Pt7Al3 (C2/m)

The starting structure is a calculated one from the Alexandria database (agm002195968).

Method
The geometry is from PBEsol (GPAW, 550 eV cutoff) under symmetry constraints. Values from the machine-learned potential MACE-MPA-0 follow a separate relaxation.

Computing times, on virtual CPUs of a shared Intel Xeon server
Method | k-points | One run
PBEsol (GPAW) | 9×9×6 | 8 min on 8 CPUs
MS-B86bl (VASP) | 9×9×6 | not given
r2SCAN (VASP) | 9×9×6 | not given
MACE-MPA-0 | n/a | under 1 s on 1 CPU
One run is the wall time to compute the 10-atom cell from scratch, at fixed geometry with those k-points, plus any analysis of its bands, orbitals and charges, which differs between methods.

The density of states is a broadened average over interpolated bands, and can be 20% or more from the value at the Fermi level itself.

Structure
data_Pt7Al3
_symmetry_space_group_name_H-M 'C2/m'
_symmetry_Int_Tables_number 12
_cell_length_a 13.772
_cell_length_b 4.036
_cell_length_c 5.41
_cell_angle_alpha 90
_cell_angle_beta 104.25
_cell_angle_gamma 90
loop_
_atom_site_label
_atom_site_fract_x
_atom_site_fract_y
_atom_site_fract_z
Al1 0 0 0.5
Al2 0.1932 0 0.1463
Pt1 0 0 0
Pt2 0.2076 0 0.6355
Pt3 0.379 0 0.1255
Pt4 0.5845 0 0.352

Stability
At 0 K, MACE-MPA-0 finds no imaginary vibration in a supercell of 80 atoms.

Properties
Property | Method and value
Formation energy (eV/atom) | PBEsol gives −0.768, MACE-MPA-0 gives −0.788
Volume per atom (Å³) | PBEsol gives 14.57, MACE-MPA-0 gives 15.00
Bulk modulus (GPa) | MACE-MPA-0 gives 211
Density of states at E_F (states/eV per atom) | PBEsol gives 0.44

It has no band gap in PBEsol, and the states at the Fermi level are mainly Pt d.